Computed properties of Pb2Zn3Se4Te (R3m)

This crystal was built from Mg2Zn3Se4Te (R3m; itself made from ZnSe by substitution) by replacing Mg by Pb.

Our DFT code relaxed the cell in r2SCAN, with our DFT code's soft PAW datasets, plane waves to 500 eV, Gaussian smearing of 0.02 eV. That geometry also served for the hybrid HSE06 (VASP). A copy was also relaxed with PBEsol (our DFT code).

Computing times, on virtual CPUs of a shared AMD EPYC server
Method | k-points | One run
r2SCAN (our DFT code) | 7×7×7 | 2.9 min on 2 CPUs
PBEsol (our DFT code) | 7×7×7 | 2.4 min on 1 CPU
TASK (VASP) | 7×7×7 | not given
r2SCANh (VASP) | 4×4×4 | not given
HSE06 (VASP) | 4×4×4 | not given
One run is the wall time to compute the 10-atom cell from scratch, at fixed geometry with those k-points, plus any analysis of its bands, orbitals and charges, which differs between methods.

A machine-learned potential finds that this structure, once disturbed, distorts and gains at least 59 meV per atom. Spin-orbit coupling is left out of the properties listed below, though the crystal holds Pb and Te.

The crystal is trigonal (R3m). Its primitive cell in POSCAR format:
Pb2Zn3Se4Te
1.0
3.5603 -2.0555 0
0 -4.1111 0
-1.1868 2.0555 -19.8187
Pb Zn Se Te
2 3 4 1
Direct
0.8123 0.8123 0.4369
0.3902 0.3902 0.1707
0.9877 0.9877 0.9632
0.6005 0.6005 0.8016
0.2131 0.2131 0.6393
0.6435 0.6435 0.9305
0.256 0.256 0.7679
0.8679 0.8679 0.6037
0.0307 0.0307 0.092
0.4481 0.4481 0.3442

At 0 K, r2SCAN finds a vibration that is very soft or unstable.

Property | r2SCAN | HSE06 | PBEsol
Band gap (eV) | 0.34 | 0.61 | 0.12
Formation energy (eV/atom) | −0.602 | n/a | −0.435
Volume per atom (Å³) | 29.01 | n/a | 28.17
Harmonic-mean electron mass (m_e) | 0.595 | n/a | n/a
Harmonic-mean hole mass (m_e) | 0.87 | n/a | n/a
Highest TO phonon at Γ (cm⁻¹) | 207 | n/a | 210

In r2SCAN the gap is indirect; the valence edge is mainly Se p and Te p. TASK in the program VASP disagrees on the band gap, giving 0.88 eV. mBJ in the program VASP has no result, as it failed a test of convergence.